Relaxed structures: Sr2MgH6

In Sr2MgH6, every Sr atom was replaced by Ca or Ba. Each began in the structure of Sr2MgH6, and the atoms and the lattice relaxed within its symmetry.

Sr2MgH6 (P-3m1), relaxed in WC (GPAW):
{"group": "P-3m1", "cell": {"a": 5.409, "c": 4.141}, "sites": [["H", "6i", 0.1787, 0.3574, 0.2375], ["Mg", "1a", 0, 0, 0], ["Sr", "2d", "1/3", "2/3", 0.7368]]}

Sr2MgH6 (P-3m1), relaxed in OFR2 (VASP):
{"group": "P-3m1", "cell": {"a": 5.416, "c": 4.154}, "sites": [["H", "6i", 0.1772, 0.3545, 0.2364], ["Mg", "1a", 0, 0, 0], ["Sr", "2d", "1/3", "2/3", 0.7371]]}

Sr2MgH6 (P-3m1), relaxed in SCAN (VASP):
{"group": "P-3m1", "cell": {"a": 5.459, "c": 4.186}, "sites": [["H", "6i", 0.1765, 0.3531, 0.2346], ["Mg", "1a", 0, 0, 0], ["Sr", "2d", "1/3", "2/3", 0.7366]]}

Sr2MgH6 (P-3m1), relaxed in PBEsol+D3(BJ) (SIESTA):
{"group": "P-3m1", "cell": {"a": 5.36, "c": 4.1}, "sites": [["H", "6i", 0.1794, 0.3588, 0.2408], ["Mg", "1a", 0, 0, 0], ["Sr", "2d", "1/3", "2/3", 0.7373]]}

Ca2MgH6 (P-3m1), unstable to distortion according to a learned potential, relaxed in WC (GPAW):
{"group": "P-3m1", "cell": {"a": 5.227, "c": 3.827}, "sites": [["Ca", "2d", "1/3", "2/3", 0.7401], ["H", "6i", 0.1845, 0.369, 0.2444], ["Mg", "1a", 0, 0, 0]]}

Ca2MgH6 (P-3m1), unstable to distortion according to a learned potential, relaxed in OFR2 (VASP):
{"group": "P-3m1", "cell": {"a": 5.222, "c": 3.83}, "sites": [["Ca", "2d", "1/3", "2/3", 0.7399], ["H", "6i", 0.1831, 0.3663, 0.2434], ["Mg", "1a", 0, 0, 0]]}

Ca2MgH6 (P-3m1), unstable to distortion according to a learned potential, relaxed in SCAN (VASP):
{"group": "P-3m1", "cell": {"a": 5.268, "c": 3.864}, "sites": [["Ca", "2d", "1/3", "2/3", 0.74], ["H", "6i", 0.1823, 0.3646, 0.2418], ["Mg", "1a", 0, 0, 0]]}

Ca2MgH6 (P-3m1), unstable to distortion according to a learned potential, relaxed in PBEsol+D3(BJ) (SIESTA):
{"group": "P-3m1", "cell": {"a": 5.163, "c": 3.782}, "sites": [["Ca", "2d", "1/3", "2/3", 0.7405], ["H", "6i", 0.1854, 0.3709, 0.2473], ["Mg", "1a", 0, 0, 0]]}

Ba2MgH6 (P-3m1), relaxed in HSE06 (VASP):
{"group": "P-3m1", "cell": {"a": 5.676, "c": 4.507}, "sites": [["Ba", "2d", "1/3", "2/3", 0.7344], ["H", "6i", 0.1717, 0.3434, 0.2255], ["Mg", "1a", 0, 0, 0]]}

Ba2MgH6 (P-3m1), relaxed in PBEsol (VASP):
{"group": "P-3m1", "cell": {"a": 5.605, "c": 4.451}, "sites": [["Ba", "2d", "1/3", "2/3", 0.7326], ["H", "6i", 0.1737, 0.3474, 0.2274], ["Mg", "1a", 0, 0, 0]]}

Ba2MgH6 (P-3m1), relaxed in WC (GPAW):
{"group": "P-3m1", "cell": {"a": 5.624, "c": 4.46}, "sites": [["Ba", "2d", "1/3", "2/3", 0.7326], ["H", "6i", 0.1732, 0.3463, 0.2275], ["Mg", "1a", 0, 0, 0]]}

Ba2MgH6 (P-3m1), relaxed in OFR2 (VASP):
{"group": "P-3m1", "cell": {"a": 5.616, "c": 4.458}, "sites": [["Ba", "2d", "1/3", "2/3", 0.7327], ["H", "6i", 0.172, 0.344, 0.2266], ["Mg", "1a", 0, 0, 0]]}

Ba2MgH6 (P-3m1), relaxed in SCAN (VASP):
{"group": "P-3m1", "cell": {"a": 5.678, "c": 4.514}, "sites": [["Ba", "2d", "1/3", "2/3", 0.7329], ["H", "6i", 0.1709, 0.3418, 0.2246], ["Mg", "1a", 0, 0, 0]]}

Ba2MgH6 (P-3m1), relaxed in PBEsol+D3(BJ) (SIESTA):
{"group": "P-3m1", "cell": {"a": 5.569, "c": 4.403}, "sites": [["Ba", "2d", "1/3", "2/3", 0.7321], ["H", "6i", 0.174, 0.348, 0.231], ["Mg", "1a", 0, 0, 0]]}

Ba2MgH6 (P-3m1), held on the lattice of Sr2MgH6, relaxed in HSE06 (VASP):
{"group": "P-3m1", "cell": {"a": 5.467, "c": 4.189}, "sites": [["Ba", "2d", "1/3", "2/3", 0.7303], ["H", "6i", 0.172, 0.3441, 0.2338], ["Mg", "1a", 0, 0, 0]]}

Ba2MgH6 (P-3m1), held on the lattice of Sr2MgH6, relaxed in PBEsol (VASP):
{"group": "P-3m1", "cell": {"a": 5.412, "c": 4.148}, "sites": [["Ba", "2d", "1/3", "2/3", 0.7302], ["H", "6i", 0.1735, 0.347, 0.2358], ["Mg", "1a", 0, 0, 0]]}

Ba2MgH6 (P-3m1), held on the lattice of Sr2MgH6, relaxed in r2SCAN (VASP):
{"group": "P-3m1", "cell": {"a": 5.469, "c": 4.19}, "sites": [["Ba", "2d", "1/3", "2/3", 0.7289], ["H", "6i", 0.1713, 0.3425, 0.2331], ["Mg", "1a", 0, 0, 0]]}

Ba2MgH6 (P-3m1), held on the lattice of Sr2MgH6, relaxed in WC (GPAW):
{"group": "P-3m1", "cell": {"a": 5.409, "c": 4.141}, "sites": [["Ba", "2d", "1/3", "2/3", 0.7304], ["H", "6i", 0.1728, 0.3457, 0.2364], ["Mg", "1a", 0, 0, 0]]}

Ba2MgH6 (P-3m1), held on the lattice of Sr2MgH6, relaxed in OFR2 (VASP):
{"group": "P-3m1", "cell": {"a": 5.417, "c": 4.154}, "sites": [["Ba", "2d", "1/3", "2/3", 0.7294], ["H", "6i", 0.1721, 0.3443, 0.2344], ["Mg", "1a", 0, 0, 0]]}

Ba2MgH6 (P-3m1), held on the lattice of Sr2MgH6, relaxed in SCAN (VASP):
{"group": "P-3m1", "cell": {"a": 5.459, "c": 4.185}, "sites": [["Ba", "2d", "1/3", "2/3", 0.7292], ["H", "6i", 0.1712, 0.3425, 0.233], ["Mg", "1a", 0, 0, 0]]}

Ba2MgH6 (P-3m1), held on the lattice of Sr2MgH6, relaxed in PBEsol+D3(BJ) (SIESTA):
{"group": "P-3m1", "cell": {"a": 5.36, "c": 4.1}, "sites": [["Ba", "2d", "1/3", "2/3", 0.7309], ["H", "6i", 0.1735, 0.3469, 0.2394], ["Mg", "1a", 0, 0, 0]]}
